Relaxed structures: NbWS2Se2

In NbWS2Se2, one Se atom in 8 (next to 3 Nb) was replaced by P or Sb. All runs used one cell of 24 atoms, in which the atoms and the lattice relaxed.

P substituting for Se (next to 3 Nb) in NbWS2Se2 (P3m1), 1 in 8, relaxed in PBE+D3(BJ):
{"group": "P3m1", "cell": {"a": 6.562, "c": 12.255}, "sites": [["Nb", "1c", "2/3", "1/3", 0.255], ["Nb", "3d", 0.1637, 0.3275, 0.254], ["P", "1a", 0, 0, 0.1232], ["S", "1a", 0, 0, 0.3849], ["S", "1c", "2/3", "1/3", 0.8778], ["S", "3d", 0.1658, 0.3317, 0.8781], ["S", "3d", 0.5002, 0.0005, 0.3813], ["Se", "1c", "2/3", "1/3", 0.6165], ["Se", "3d", 0.167, 0.334, 0.6162], ["Se", "3d", 0.5006, 0.0011, 0.1117], ["W", "1a", 0, 0, 0.7541], ["W", "3d", 0.0002, 0.5001, 0.755]]}

Sb substituting for Se (next to 3 Nb) in NbWS2Se2 (P3m1), 1 in 8, relaxed in PBE+D3(BJ):
{"group": "P3m1", "cell": {"a": 6.494, "c": 12.684}, "sites": [["Nb", "1c", "2/3", "1/3", 0.2622], ["Nb", "3d", 0.1622, 0.3244, 0.2664], ["S", "1a", 0, 0, 0.3924], ["S", "1c", "2/3", "1/3", 0.871], ["S", "3d", 0.0042, 0.5021, 0.3863], ["S", "3d", 0.1671, 0.3342, 0.8699], ["Sb", "1a", 0, 0, 0.0833], ["Se", "1c", "2/3", "1/3", 0.6146], ["Se", "3d", 0.1667, 0.3334, 0.615], ["Se", "3d", 0.5015, 0.003, 0.1217], ["W", "1a", 0, 0, 0.7496], ["W", "3d", 0.5005, 0.0009, 0.7496]]}
